Relaxed structures: Sr2CoPdN

In Sr2CoPdN, one Sr atom in 12 was replaced by K, Ba or Hf. All runs used one cell of 30 atoms, in which the atoms and the lattice relaxed.

Sr2CoPdN (P4/mmm), relaxed in r2SCAN:
{"group": "P4/mmm", "cell": {"a": 5.377, "c": 3.487}, "sites": [["Co", "1a", 0, 0, 0], ["N", "1b", 0, 0, 0.5], ["Pd", "1c", 0.5, 0.5, 0], ["Sr", "2e", 0, 0.5, 0.5]]}

Sr2CoPdN (P4/mmm), relaxed in PBEsol:
{"group": "P4/mmm", "cell": {"a": 5.311, "c": 3.471}, "sites": [["Co", "1a", 0, 0, 0], ["N", "1b", 0, 0, 0.5], ["Pd", "1c", 0.5, 0.5, 0], ["Sr", "2e", 0, 0.5, 0.5]]}

Sr2CoPdN (P4/mmm), relaxed in HSE06:
{"group": "P4/mmm", "cell": {"a": 5.399, "c": 3.475}, "sites": [["Co", "1a", 0, 0, 0], ["N", "1b", 0, 0, 0.5], ["Pd", "1c", 0.5, 0.5, 0], ["Sr", "2e", 0, 0.5, 0.5]]}

K substituting for Sr in Sr2CoPdN (P4/mmm), 1 in 12, relaxed in r2SCAN:
{"group": "Fmmm", "cell": {"a": 10.796, "b": 10.848, "c": 20.828}, "sites": [["Co", "8c", 0, 0.25, 0.25], ["Co", "16m", 0, 0.2431, 0.4167], ["K", "4a", 0, 0, 0], ["N", "8h", 0, 0.2426, 0.5], ["N", "16m", 0, 0.249, 0.3334], ["Pd", "8d", 0.25, 0, 0.25], ["Pd", "16n", 0.2401, 0, 0.4088], ["Sr", "4b", 0, 0, 0.5], ["Sr", "8e", 0.25, 0.25, 0], ["Sr", "8i", 0, 0, 0.1603], ["Sr", "8i", 0, 0, 0.3298], ["Sr", "16j", 0.25, 0.25, 0.1673]]}

K substituting for Sr in Sr2CoPdN (P4/mmm), 1 in 12, relaxed in PBEsol:
{"group": "Fmmm", "cell": {"a": 10.663, "b": 10.714, "c": 20.751}, "sites": [["Co", "8c", 0, 0.25, 0.25], ["Co", "16m", 0, 0.2424, 0.4167], ["K", "4a", 0, 0, 0], ["N", "8h", 0, 0.2426, 0.5], ["N", "16m", 0, 0.2489, "1/3"], ["Pd", "8d", 0.25, 0, 0.25], ["Pd", "16n", 0.2388, 0, 0.4078], ["Sr", "4b", 0, 0, 0.5], ["Sr", "8e", 0.25, 0.25, 0], ["Sr", "8i", 0, 0, 0.1604], ["Sr", "8i", 0, 0, 0.3294], ["Sr", "16j", 0.25, 0.25, 0.1674]]}

K substituting for Sr in Sr2CoPdN (P4/mmm), 1 in 12, relaxed in HSE06:
{"group": "Fmmm", "cell": {"a": 10.843, "b": 10.902, "c": 20.754}, "sites": [["Co", "8c", 0, 0.25, 0.25], ["Co", "16m", 0, 0.2431, 0.4167], ["K", "4a", 0, 0, 0], ["N", "8h", 0, 0.242, 0.5], ["N", "16m", 0, 0.2488, 0.3334], ["Pd", "8d", 0.25, 0, 0.25], ["Pd", "16n", 0.2407, 0, 0.409], ["Sr", "4b", 0, 0, 0.5], ["Sr", "8e", 0.25, 0.25, 0], ["Sr", "8i", 0, 0, 0.1603], ["Sr", "8i", 0, 0, 0.33], ["Sr", "16j", 0.25, 0.25, 0.1673]]}

Ba substituting for Sr in Sr2CoPdN (P4/mmm), 1 in 12, relaxed in r2SCAN:
{"group": "Fmmm", "cell": {"a": 10.768, "b": 10.865, "c": 20.919}, "sites": [["Ba", "4a", 0, 0, 0], ["Co", "8c", 0, 0.25, 0.25], ["Co", "16m", 0, 0.2448, 0.4165], ["N", "8h", 0, 0.2427, 0.5], ["N", "16m", 0, 0.2492, 0.3334], ["Pd", "8d", 0.25, 0, 0.25], ["Pd", "16n", 0.246, 0, 0.413], ["Sr", "4b", 0, 0, 0.5], ["Sr", "8e", 0.25, 0.25, 0], ["Sr", "8i", 0, 0, 0.1665], ["Sr", "8i", 0, 0, 0.3324], ["Sr", "16j", 0.25, 0.25, 0.167]]}

Ba substituting for Sr in Sr2CoPdN (P4/mmm), 1 in 12, relaxed in PBEsol:
{"group": "Fmmm", "cell": {"a": 10.634, "b": 10.727, "c": 20.825}, "sites": [["Ba", "4a", 0, 0, 0], ["Co", "8c", 0, 0.25, 0.25], ["Co", "16m", 0, 0.2447, 0.4165], ["N", "8h", 0, 0.2429, 0.5], ["N", "16m", 0, 0.2492, 0.3334], ["Pd", "8d", 0.25, 0, 0.25], ["Pd", "16n", 0.2464, 0, 0.4136], ["Sr", "4b", 0, 0, 0.5], ["Sr", "8e", 0.25, 0.25, 0], ["Sr", "8i", 0, 0, 0.1664], ["Sr", "8i", 0, 0, 0.3324], ["Sr", "16j", 0.25, 0.25, 0.167]]}

Ba substituting for Sr in Sr2CoPdN (P4/mmm), 1 in 12, relaxed in HSE06:
{"group": "Fmmm", "cell": {"a": 10.81, "b": 10.901, "c": 20.859}, "sites": [["Ba", "4a", 0, 0, 0], ["Co", "8c", 0, 0.25, 0.25], ["Co", "16m", 0, 0.2452, 0.4166], ["N", "8h", 0, 0.2433, 0.5], ["N", "16m", 0, 0.2491, 0.3334], ["Pd", "8d", 0.25, 0, 0.25], ["Pd", "16n", 0.2465, 0, 0.4134], ["Sr", "4b", 0, 0, 0.5], ["Sr", "8e", 0.25, 0.25, 0], ["Sr", "8i", 0, 0, 0.1667], ["Sr", "8i", 0, 0, 0.3327], ["Sr", "16j", 0.25, 0.25, 0.167]]}

Hf substituting for Sr in Sr2CoPdN (P4/mmm), 1 in 12, relaxed in r2SCAN:
{"group": "Fmmm", "cell": {"a": 10.474, "b": 10.675, "c": 21.011}, "sites": [["Co", "8d", 0.25, 0, 0.25], ["Co", "16n", 0.2277, 0, 0.4166], ["Hf", "4b", 0, 0, 0.5], ["N", "8g", 0.2222, 0, 0.5], ["N", "16n", 0.2467, 0, 0.3334], ["Pd", "8c", 0, 0.25, 0.25], ["Pd", "16m", 0, 0.214, 0.4262], ["Sr", "4a", 0, 0, 0], ["Sr", "8e", 0.25, 0.25, 0], ["Sr", "8i", 0, 0, 0.1638], ["Sr", "8i", 0, 0, 0.3276], ["Sr", "16j", 0.25, 0.25, 0.166]]}

Hf substituting for Sr in Sr2CoPdN (P4/mmm), 1 in 12, relaxed in PBEsol:
{"group": "Fmmm", "cell": {"a": 10.361, "b": 10.544, "c": 20.913}, "sites": [["Co", "8d", 0.25, 0, 0.25], ["Co", "16n", 0.2269, 0, 0.4166], ["Hf", "4b", 0, 0, 0.5], ["N", "8g", 0.2226, 0, 0.5], ["N", "16n", 0.2468, 0, 0.3335], ["Pd", "8c", 0, 0.25, 0.25], ["Pd", "16m", 0, 0.2142, 0.426], ["Sr", "4a", 0, 0, 0], ["Sr", "8e", 0.25, 0.25, 0], ["Sr", "8i", 0, 0, 0.1635], ["Sr", "8i", 0, 0, 0.3272], ["Sr", "16j", 0.25, 0.25, 0.166]]}

Hf substituting for Sr in Sr2CoPdN (P4/mmm), 1 in 12, relaxed in HSE06:
{"group": "Fmmm", "cell": {"a": 10.51, "b": 10.711, "c": 20.933}, "sites": [["Co", "8d", 0.25, 0, 0.25], ["Co", "16n", 0.2275, 0, 0.4165], ["Hf", "4b", 0, 0, 0.5], ["N", "8g", 0.2207, 0, 0.5], ["N", "16n", 0.2463, 0, 0.3333], ["Pd", "8c", 0, 0.25, 0.25], ["Pd", "16m", 0, 0.2153, 0.4258], ["Sr", "4a", 0, 0, 0], ["Sr", "8e", 0.25, 0.25, 0], ["Sr", "8i", 0, 0, 0.1643], ["Sr", "8i", 0, 0, 0.3282], ["Sr", "16j", 0.25, 0.25, 0.1658]]}
